Relaxed structures: Sr2SnO4

In Sr2SnO4, one Sn atom in 4 was replaced by Ga, In or Bi. All runs used one cell of 28 atoms, in which the atoms and the lattice relaxed.

Sr2SnO4 (Cmce), relaxed in r2SCAN:
{"group": "Cmce", "cell": {"a": 5.717, "b": 12.535, "c": 5.807}, "sites": [["O", "8e", 0.25, 0.0167, 0.25], ["O", "8f", 0, 0.1628, 0.953], ["Sn", "4a", 0, 0, 0], ["Sr", "8f", 0, 0.1469, 0.5128]]}

Sr2SnO4 (Cmce), relaxed in r2SCAN+rVV10:
{"group": "Cmce", "cell": {"a": 5.695, "b": 12.511, "c": 5.783}, "sites": [["O", "8e", 0.25, 0.0163, 0.25], ["O", "8f", 0, 0.1631, 0.9545], ["Sn", "4a", 0, 0, 0], ["Sr", "8f", 0, 0.1469, 0.5122]]}

Ga substituting for Sn in Sr2SnO4 (Cmce), 1 in 4, spin-polarized, relaxed in r2SCAN:
28
Lattice="2.8486 -6.2686 -0.0019 5.6846 -0.0042 5.7165 -5.693 0.0038 5.7246" pbc="T T T"
Sn 0 0 0
O 1.415 -6.127 1.417
O 4.284 -6.228 1.463
O 2.882 -2.001 2.761
Sr 0.052 -1.834 2.802
Sr 2.874 -4.468 2.894
Sn -2.847 0.002 2.862
Ga 2.842 -0.002 2.858
O 0.085 -4.222 3.113
O -1.411 -0.262 4.278
O 1.453 -0.096 4.268
O 2.774 -4.233 5.487
Sr 5.691 -4.473 5.598
O -2.802 -4.203 5.591
Sr -0.001 -4.438 5.732
Sr 2.841 -1.831 5.707
Sn -0.004 0 5.721
O 5.642 -2.066 5.848
Sr -2.851 -1.796 5.841
O 0.066 -2.036 5.952
O 1.387 -6.173 7.172
O 4.251 -6.007 7.161
O 2.756 -2.047 8.327
Sr -0.034 -1.801 8.545
Sr 2.788 -4.435 8.637
O -0.042 -4.268 8.679
O 1.425 -0.142 10.022
O -1.444 -0.041 9.976

Ga substituting for Sn in Sr2SnO4 (Cmce), 1 in 4, spin-polarized, relaxed in PBEsol:
28
Lattice="2.8463 -6.1997 -0.0027 5.6697 -0.0079 5.7484 -5.6851 0.006 5.7635" pbc="T T T"
Sn 0 0 0
O 1.404 -5.955 1.413
O 2.869 -1.991 2.72
Sr 0.079 -1.825 2.805
Sr 2.88 -4.421 2.934
Sn -2.843 0.003 2.882
Ga 2.835 -0.004 2.874
O 0.095 -4.173 3.236
O -1.397 -0.353 4.292
O 1.456 -0.135 4.306
O 4.243 -0.091 4.269
O 2.754 -4.176 5.446
O -2.768 -4.141 5.537
Sr 5.667 -4.43 5.597
Sr -0.003 -4.386 5.753
Sr 2.834 -1.815 5.756
Sn -0.008 -0.001 5.756
Sr -2.837 -1.772 5.912
O 5.599 -2.061 5.972
O 0.077 -2.026 6.063
O -1.412 -6.111 7.24
O 1.375 -6.067 7.203
O 4.228 -5.849 7.218
O 2.736 -2.029 8.274
Sr -0.049 -1.781 8.575
Sr 2.752 -4.377 8.704
O -0.038 -4.21 8.789
O 1.427 -0.246 10.096

Ga substituting for Sn in Sr2SnO4 (Cmce), 1 in 4, spin-polarized, relaxed in r2SCAN+rVV10:
28
Lattice="2.837 -6.2588 -0.0022 5.661 -0.004 5.6912 -5.6697 0.0042 5.6995" pbc="T T T"
Sn 0 0 0
O 1.409 -6.134 1.41
O 4.268 -6.221 1.456
O 2.867 -2.002 2.757
Sr 0.057 -1.831 2.795
Sn -2.835 0.002 2.85
Ga 2.831 -0.002 2.846
Sr 2.865 -4.459 2.875
O 0.088 -4.212 3.081
O 1.448 -0.088 4.248
O -1.405 -0.25 4.26
O 2.765 -4.221 5.476
Sr 5.669 -4.464 5.58
O -2.797 -4.194 5.582
Sr -0.001 -4.433 5.708
Sr 2.829 -1.826 5.681
Sn -0.004 0 5.695
O 5.626 -2.065 5.807
Sr -2.841 -1.795 5.808
O 0.063 -2.038 5.913
O 1.38 -6.17 7.14
O 4.234 -6.009 7.129
O 2.741 -2.047 8.307
Sr -0.036 -1.8 8.513
Sr 2.772 -4.428 8.593
O -0.039 -4.257 8.632
O -1.44 -0.038 9.932
O 1.419 -0.125 9.979

Ga substituting for Sn in Sr2SnO4 (Cmce), 1 in 4, spin-polarized, relaxed in HSE06:
28
Lattice="2.8492 -6.2379 0.0018 5.6965 -0.0026 5.7651 -5.6691 0.0118 5.7376" pbc="T T T"
Sn 0 0 0
O 1.425 -6.055 1.43
O 2.907 -1.979 2.71
Sr 0.042 -1.823 2.774
Sr 2.892 -4.458 2.911
Sn -2.835 0.006 2.869
Ga 2.848 -0.001 2.883
O 0.078 -4.201 3.159
O -1.394 -0.271 4.299
O 1.479 -0.152 4.284
O 4.263 -0.087 4.302
O 2.814 -4.218 5.46
O -2.781 -4.169 5.552
Sr 5.727 -4.453 5.653
Sr -0.001 -4.398 5.715
Sr 2.877 -1.831 5.79
Sn 0.014 0.005 5.751
Sr -2.851 -1.776 5.851
O 5.657 -2.059 5.952
O 0.063 -2.011 6.045
O -1.387 -6.142 7.202
O 1.398 -6.077 7.22
O 4.27 -5.958 7.205
O 2.799 -2.028 8.345
Sr -0.016 -1.771 8.593
Sr 2.834 -4.405 8.731
O -0.03 -4.25 8.795
O 1.451 -0.174 10.074

In substituting for Sn in Sr2SnO4 (Cmce), 1 in 4, spin-polarized, relaxed in r2SCAN:
28
Lattice="2.8655 -6.2553 -0.0045 5.7367 0.0071 5.8594 -5.738 0.0012 5.8606" pbc="T T T"
Sn 0 0 0
O 1.44 -6.042 1.476
O 2.87 -2.099 2.569
Sr 0.002 -1.834 2.851
Sn -2.869 0.001 2.93
In 2.868 0.004 2.93
Sr 2.885 -4.45 3.015
O -0.017 -4.217 3.207
O 1.4 -0.264 4.422
O 4.315 -0.271 4.442
O -1.443 -0.196 4.397
O -2.901 -4.216 5.544
O 2.891 -4.207 5.562
Sr -0.001 -4.427 5.762
Sr 5.741 -4.418 5.793
Sr -2.876 -1.829 5.922
Sn -0.001 0.004 5.86
Sr 2.866 -1.82 5.953
O -0.027 -2.041 6.153
O 5.765 -2.031 6.171
O 4.307 -6.051 7.319
O -1.451 -5.976 7.273
O 1.464 -5.983 7.294
O 2.881 -2.03 8.509
Sr -0.021 -1.797 8.7
Sr 2.862 -4.414 8.864
O -0.005 -4.148 9.146
O 1.424 -0.206 10.24

In substituting for Sn in Sr2SnO4 (Cmce), 1 in 4, spin-polarized, relaxed in PBEsol:
28
Lattice="2.8605 -6.1897 0.0004 5.7265 0.0023 5.8881 -5.7296 -0.0042 5.8912" pbc="T T T"
Sn 0 0 0
O 1.44 -5.93 1.493
O 2.855 -2.092 2.542
Sr 0.016 -1.819 2.858
Sn -2.865 -0.002 2.946
In 2.863 0.001 2.944
Sr 2.892 -4.399 3.045
O -0.018 -4.164 3.29
O -1.443 -0.256 4.42
O 1.398 -0.308 4.449
O 4.303 -0.327 4.475
O -2.914 -4.164 5.52
O 2.88 -4.154 5.542
Sr 0.005 -4.387 5.789
Sr 5.735 -4.377 5.798
Sn -0.002 -0.001 5.89
Sr -2.878 -1.815 5.981
Sr 2.853 -1.805 5.99
O -0.023 -2.037 6.237
O 5.771 -2.027 6.259
O -1.446 -5.864 7.305
O 1.459 -5.884 7.331
O 4.3 -5.935 7.36
O 2.875 -2.027 8.49
Sr -0.035 -1.792 8.735
Sr 2.841 -4.373 8.921
O 0.003 -4.1 9.237
O 1.418 -0.261 10.287

In substituting for Sn in Sr2SnO4 (Cmce), 1 in 4, spin-polarized, relaxed in r2SCAN+rVV10:
28
Lattice="2.852 -6.2432 -0.0021 5.7135 0.0066 5.8349 -5.7136 -0.0024 5.835" pbc="T T T"
Sn 0 0 0
O 1.44 -6.036 1.48
O 2.864 -2.099 2.569
Sr 0.001 -1.832 2.842
Sn -2.857 -0.001 2.918
In 2.857 0.003 2.917
Sr 2.878 -4.443 3.001
O -0.021 -4.207 3.188
O 1.388 -0.26 4.394
O 4.289 -0.261 4.431
O -1.444 -0.192 4.386
O -2.892 -4.207 5.53
O 2.877 -4.197 5.548
Sr 0 -4.42 5.744
Sr 5.72 -4.412 5.772
Sn 0 0.002 5.835
Sr -2.868 -1.827 5.896
Sr 2.852 -1.819 5.923
O -0.025 -2.042 6.12
O 5.744 -2.032 6.138
O -1.437 -5.978 7.237
O 1.464 -5.979 7.274
O 4.296 -6.047 7.282
O 2.873 -2.032 8.48
Sr -0.026 -1.796 8.666
Sr 2.851 -4.407 8.826
O -0.012 -4.14 9.099
O 1.412 -0.203 10.188

In substituting for Sn in Sr2SnO4 (Cmce), 1 in 4, spin-polarized, relaxed in HSE06:
28
Lattice="2.866 -6.2246 0.0032 5.7421 0.0019 5.857 -5.7448 -0.0088 5.8596" pbc="T T T"
Sn 0 0 0
O 1.455 -6.007 1.503
O 2.873 -2.1 2.561
Sr -0.015 -1.83 2.844
Sn -2.872 -0.004 2.93
In 2.871 0.001 2.928
Sr 2.886 -4.452 3.037
O -0.023 -4.204 3.228
O 1.381 -0.265 4.388
O 4.299 -0.289 4.449
O -1.465 -0.211 4.413
O -2.933 -4.209 5.528
O 2.887 -4.197 5.548
Sr 0.007 -4.411 5.767
Sr 5.763 -4.398 5.807
Sr -2.899 -1.833 5.913
Sn -0.001 -0.003 5.858
Sr 2.856 -1.821 5.953
O -0.023 -2.034 6.172
O 5.796 -2.022 6.192
O 1.482 -5.967 7.332
O 4.328 -6.021 7.306
O -1.436 -5.942 7.27
O 2.887 -2.028 8.492
Sr -0.023 -1.779 8.683
Sr 2.878 -4.401 8.876
O -0.009 -4.132 9.158
O 1.409 -0.224 10.217

Bi substituting for Sn in Sr2SnO4 (Cmce), 1 in 4, spin-polarized, relaxed in r2SCAN:
28
Lattice="2.9419 -6.3168 0.0121 5.8087 -0.0473 5.908 -5.806 0.0254 5.9054" pbc="T T T"
O 4.206 -5.916 1.563
O 2.743 -2.164 2.498
Sr 0.03 -1.856 2.883
Bi 2.898 -0.025 2.957
Sr 2.79 -4.468 3.065
O 0.034 -4.258 3.238
O -1.336 -0.164 4.294
O -4.228 -0.207 4.549
O 1.531 -0.402 4.637
O -2.88 -4.271 5.523
O 3.124 -4.286 5.588
Sr -0.101 -4.444 5.783
Sr 5.775 -4.455 5.911
Sr -2.842 -1.885 5.919
Sn -0.005 -0.012 5.909
Sn 5.803 -0.048 5.911
Sr 3.033 -1.896 6.048
O -0.192 -2.055 6.243
O 5.813 -2.07 6.308
O 1.401 -5.939 7.193
O 7.16 -6.133 7.282
O 4.268 -6.176 7.537
O 2.898 -2.083 8.592
Sr 0.142 -1.873 8.766
Sr 2.902 -4.485 8.948
Sn 2.9 -0.036 8.863
O 0.189 -4.177 9.332
O -1.273 -0.425 10.268

Bi substituting for Sn in Sr2SnO4 (Cmce), 1 in 4, spin-polarized, relaxed in PBEsol:
28
Lattice="2.9843 -6.3002 0.0121 5.8363 -0.0733 5.887 -5.8275 0.0542 5.8785" pbc="T T T"
O 4.202 -5.894 1.619
O 2.695 -2.167 2.457
Sr 0.089 -1.857 2.87
Bi 2.912 -0.038 2.946
Sr 2.767 -4.451 3.045
O 0.112 -4.233 3.277
O -1.289 -0.221 4.222
O -4.193 -0.241 4.584
O 1.594 -0.441 4.674
O 3.199 -4.28 5.518
O -2.776 -4.228 5.471
Sr -0.132 -4.407 5.768
Sr 5.767 -4.458 5.884
Sr -2.786 -1.863 5.899
Sn 5.83 -0.074 5.89
Sn -0.002 -0.011 5.885
Sr 3.113 -1.914 6.015
O 5.757 -2.094 6.311
O -0.218 -2.041 6.265
O 1.387 -5.88 7.109
O 7.174 -6.081 7.199
O 4.27 -6.1 7.56
O 2.869 -2.088 8.506
Sr 0.214 -1.871 8.737
Sn 2.916 -0.047 8.829
Sr 2.892 -4.465 8.913
O 0.286 -4.155 9.325
O -1.221 -0.428 10.164

Bi substituting for Sn in Sr2SnO4 (Cmce), 1 in 4, spin-polarized, relaxed in r2SCAN+rVV10:
28
Lattice="2.9184 -6.2922 0.0129 5.7749 -0.0419 5.8936 -5.7736 0.018 5.8923" pbc="T T T"
O 4.197 -5.881 1.538
O 2.745 -2.158 2.491
Sr 0.015 -1.848 2.879
Bi 2.881 -0.022 2.949
Sr 2.788 -4.45 3.059
O 0.015 -4.237 3.221
O -1.347 -0.154 4.304
O -4.224 -0.203 4.519
O 1.504 -0.404 4.606
O -2.898 -4.256 5.512
O 3.092 -4.262 5.582
Sr -0.087 -4.432 5.767
Sr 5.755 -4.435 5.902
Sr -2.847 -1.883 5.902
Sn -0.005 -0.013 5.896
Sn 5.769 -0.043 5.896
Sr 2.995 -1.886 6.037
O -0.185 -2.056 6.222
O 5.806 -2.062 6.292
O 1.404 -5.914 7.198
O 7.131 -6.116 7.285
O 4.254 -6.164 7.5
O 2.893 -2.081 8.583
Sr 0.119 -1.868 8.744
Sn 2.882 -0.034 8.842
Sr 2.893 -4.47 8.925
O 0.163 -4.16 9.313
O -1.289 -0.437 10.266

Bi substituting for Sn in Sr2SnO4 (Cmce), 1 in 4, spin-polarized, relaxed in HSE06:
28
Lattice="2.9669 -6.3114 0.0107 5.8287 -0.0596 5.8903 -5.8234 0.0415 5.8851" pbc="T T T"
O 4.196 -5.933 1.6
O 2.726 -2.152 2.488
Sr 0.063 -1.857 2.871
Bi 2.908 -0.031 2.948
Sr 2.775 -4.463 3.05
O 0.078 -4.259 3.258
O -1.305 -0.195 4.242
O -4.204 -0.225 4.571
O 1.573 -0.399 4.66
O -2.812 -4.258 5.493
O 3.158 -4.294 5.547
Sr -0.121 -4.427 5.771
Sr 5.764 -4.459 5.886
Sr -2.804 -1.873 5.905
Sn 5.823 -0.061 5.893
Sn -0.003 -0.01 5.89
Sr 3.082 -1.904 6.02
O -0.198 -2.038 6.244
O 5.772 -2.073 6.298
O 1.387 -5.933 7.131
O 7.164 -6.106 7.22
O 4.265 -6.137 7.549
O 2.882 -2.073 8.534
Sr 0.185 -1.869 8.742
Sn 2.911 -0.04 8.835
Sr 2.897 -4.475 8.921
O 0.234 -4.18 9.303
O -1.236 -0.398 10.191
